Relaxed structures: Ta4Al2CN

One point defect at a time was put into Ta4Al2CN: N vacancy; N interstitial; O interstitial. The perfect cell has 32 atoms. Its lattice was held, and the atoms relaxed.

Ta4Al2CN (P-3m1), relaxed in r2SCAN+D3(BJ):
{"group": "P-3m1", "cell": {"a": 3.003, "c": 14.159}, "sites": [["Al", "2d", "1/3", "2/3", 0.7515], ["C", "1a", 0, 0, 0], ["N", "1b", 0, 0, 0.5], ["Ta", "2d", "1/3", "2/3", 0.0903], ["Ta", "2d", "1/3", "2/3", 0.4042]]}

A neutral N vacancy in Ta4Al2CN (P-3m1), 32-atom cell, relaxed in r2SCAN:
{"group": "P-3m1", "cell": {"a": 6.029, "c": 14.219}, "sites": [["Al", "2d", "1/3", "2/3", 0.2536], ["Al", "6i", 0.1668, 0.3336, 0.7497], ["C", "1a", 0, 0, 0], ["C", "3e", 0, 0.5, 0], ["N", "3f", 0, 0.5, 0.5], ["Ta", "2d", "1/3", "2/3", 0.5908], ["Ta", "2d", "1/3", "2/3", 0.9104], ["Ta", "6i", 0.1622, 0.3243, 0.4115], ["Ta", "6i", 0.1667, 0.3334, 0.0907]]}

A neutral N vacancy in Ta4Al2CN (P-3m1), 32-atom cell, relaxed in PBEsol:
{"group": "P-3m1", "cell": {"a": 6.02, "c": 14.115}, "sites": [["Al", "2d", "1/3", "2/3", 0.2535], ["Al", "6i", 0.1669, 0.3337, 0.7495], ["C", "1a", 0, 0, 0], ["C", "3e", 0, 0.5, 0], ["N", "3f", 0, 0.5, 0.5], ["Ta", "2d", "1/3", "2/3", 0.5893], ["Ta", "2d", "1/3", "2/3", 0.9106], ["Ta", "6i", 0.1626, 0.3251, 0.4119], ["Ta", "6i", 0.1667, 0.3334, 0.0904]]}

A neutral N vacancy in Ta4Al2CN (P-3m1), 32-atom cell, relaxed in r2SCAN+D3(BJ):
{"group": "P-3m1", "cell": {"a": 6.007, "c": 14.159}, "sites": [["Al", "2d", "1/3", "2/3", 0.2536], ["Al", "6i", 0.1668, 0.3335, 0.7497], ["C", "1a", 0, 0, 0], ["C", "3e", 0, 0.5, 0], ["N", "3f", 0, 0.5, 0.5], ["Ta", "2d", "1/3", "2/3", 0.5912], ["Ta", "2d", "1/3", "2/3", 0.9101], ["Ta", "6i", 0.1622, 0.3244, 0.4111], ["Ta", "6i", 0.1667, 0.3334, 0.091]]}

A neutral N interstitial in Ta4Al2CN (P-3m1), 32-atom cell, relaxed in r2SCAN:
{"group": "P3m1", "cell": {"a": 6.029, "c": 14.219}, "sites": [["Al", "1a", 0, 0, 0.2486], ["Al", "1b", "1/3", "2/3", 0.7504], ["Al", "3d", 0.0026, 0.5013, 0.2487], ["Al", "3d", 0.3587, 0.1793, 0.7515], ["C", "1c", "2/3", "1/3", 0.0007], ["C", "3d", 0.1651, 0.3301, 0.9999], ["N", "1a", 0, 0, 0.7513], ["N", "1c", "2/3", "1/3", 0.499], ["N", "3d", 0.1629, 0.3257, 0.5], ["Ta", "1a", 0, 0, 0.6044], ["Ta", "1a", 0, 0, 0.9041], ["Ta", "1b", "1/3", "2/3", 0.0894], ["Ta", "1b", "1/3", "2/3", 0.4058], ["Ta", "3d", 0.0013, 0.5007, 0.5932], ["Ta", "3d", 0.3326, 0.1663, 0.0901], ["Ta", "3d", 0.3331, 0.1666, 0.4042], ["Ta", "3d", 0.5, 0, 0.9114]]}

A neutral N interstitial in Ta4Al2CN (P-3m1), 32-atom cell, relaxed in PBEsol:
{"group": "P3m1", "cell": {"a": 6.02, "c": 14.115}, "sites": [["Al", "1a", 0, 0, 0.249], ["Al", "1b", "1/3", "2/3", 0.7501], ["Al", "3d", 0.003, 0.5015, 0.2492], ["Al", "3d", 0.36, 0.18, 0.7511], ["C", "1c", "2/3", "1/3", 0.0008], ["C", "3d", 0.165, 0.3299, 0.9997], ["N", "1a", 0, 0, 0.7512], ["N", "1c", "2/3", "1/3", 0.4989], ["N", "3d", 0.1619, 0.3238, 0.5003], ["Ta", "1a", 0, 0, 0.6037], ["Ta", "1a", 0, 0, 0.9041], ["Ta", "1b", "1/3", "2/3", 0.0889], ["Ta", "1b", "1/3", "2/3", 0.4074], ["Ta", "3d", 0.001, 0.5005, 0.5919], ["Ta", "3d", 0.3325, 0.1663, 0.09], ["Ta", "3d", 0.3332, 0.1666, 0.4053], ["Ta", "3d", 0.5, 0.0001, 0.9116]]}

A neutral N interstitial in Ta4Al2CN (P-3m1), 32-atom cell, relaxed in r2SCAN+D3(BJ):
{"group": "P3m1", "cell": {"a": 6.007, "c": 14.159}, "sites": [["Al", "1b", "1/3", "2/3", 0.2486], ["Al", "1c", "2/3", "1/3", 0.7505], ["Al", "3d", 0.1538, 0.3075, 0.7515], ["Al", "3d", 0.3361, 0.168, 0.2487], ["C", "1a", 0, 0, 0.0008], ["C", "3d", 0.0032, 0.5016, 0.9999], ["N", "1a", 0, 0, 0.4989], ["N", "1b", "1/3", "2/3", 0.7514], ["N", "3d", 0.0076, 0.5038, 0.5], ["Ta", "1b", "1/3", "2/3", 0.6044], ["Ta", "1b", "1/3", "2/3", 0.9039], ["Ta", "1c", "2/3", "1/3", 0.0897], ["Ta", "1c", "2/3", "1/3", 0.4056], ["Ta", "3d", 0.1668, 0.3335, 0.4039], ["Ta", "3d", 0.167, 0.334, 0.0905], ["Ta", "3d", 0.3333, 0.1666, 0.9112], ["Ta", "3d", 0.3346, 0.1673, 0.5935]]}

A neutral O interstitial in Ta4Al2CN (P-3m1), 32-atom cell, relaxed in r2SCAN:
{"group": "P3m1", "cell": {"a": 6.029, "c": 14.219}, "sites": [["Al", "1a", 0, 0, 0.2504], ["Al", "1b", "1/3", "2/3", 0.755], ["Al", "3d", 0.3242, 0.1621, 0.7565], ["Al", "3d", 0.5004, 0.0007, 0.2503], ["C", "1c", "2/3", "1/3", 0.0024], ["C", "3d", 0.167, 0.334, 0.0036], ["N", "1c", "2/3", "1/3", 0.4992], ["N", "3d", 0.1692, 0.3383, 0.5011], ["O", "1c", "2/3", "1/3", 0.6801], ["Ta", "1a", 0, 0, 0.598], ["Ta", "1a", 0, 0, 0.9156], ["Ta", "1b", "1/3", "2/3", 0.0935], ["Ta", "1b", "1/3", "2/3", 0.4041], ["Ta", "3d", 0.0012, 0.5006, 0.913], ["Ta", "3d", 0.0032, 0.5016, 0.5946], ["Ta", "3d", 0.3323, 0.1662, 0.4055], ["Ta", "3d", 0.3341, 0.1671, 0.0929]]}

A neutral O interstitial in Ta4Al2CN (P-3m1), 32-atom cell, relaxed in PBEsol:
{"group": "P3m1", "cell": {"a": 6.02, "c": 14.115}, "sites": [["Al", "1a", 0, 0, 0.2508], ["Al", "1b", "1/3", "2/3", 0.7546], ["Al", "3d", 0.3228, 0.1614, 0.7564], ["Al", "3d", 0.5005, 0.001, 0.2506], ["C", "1c", "2/3", "1/3", 0.0025], ["C", "3d", 0.1671, 0.3342, 0.0036], ["N", "1c", "2/3", "1/3", 0.4992], ["N", "3d", 0.1694, 0.3388, 0.5011], ["O", "1c", "2/3", "1/3", 0.6794], ["Ta", "1a", 0, 0, 0.5963], ["Ta", "1a", 0, 0, 0.9158], ["Ta", "1b", "1/3", "2/3", 0.0933], ["Ta", "1b", "1/3", "2/3", 0.4049], ["Ta", "3d", 0.0011, 0.5006, 0.9134], ["Ta", "3d", 0.0025, 0.5012, 0.5937], ["Ta", "3d", 0.3321, 0.1661, 0.4066], ["Ta", "3d", 0.3341, 0.167, 0.0927]]}

A neutral O interstitial in Ta4Al2CN (P-3m1), 32-atom cell, relaxed in r2SCAN+D3(BJ):
{"group": "P3m1", "cell": {"a": 6.007, "c": 14.159}, "sites": [["Al", "1a", 0, 0, 0.2503], ["Al", "1b", "1/3", "2/3", 0.755], ["Al", "3d", 0.3241, 0.1621, 0.7565], ["Al", "3d", 0.5004, 0.0007, 0.2503], ["C", "1c", "2/3", "1/3", 0.0024], ["C", "3d", 0.167, 0.334, 0.0036], ["N", "1c", "2/3", "1/3", 0.4992], ["N", "3d", 0.1691, 0.3382, 0.5011], ["O", "1c", "2/3", "1/3", 0.6807], ["Ta", "1a", 0, 0, 0.5982], ["Ta", "1a", 0, 0, 0.9152], ["Ta", "1b", "1/3", "2/3", 0.0938], ["Ta", "1b", "1/3", "2/3", 0.4038], ["Ta", "3d", 0.0012, 0.5006, 0.9127], ["Ta", "3d", 0.0033, 0.5016, 0.5949], ["Ta", "3d", 0.3324, 0.1662, 0.4052], ["Ta", "3d", 0.3341, 0.1671, 0.0933]]}
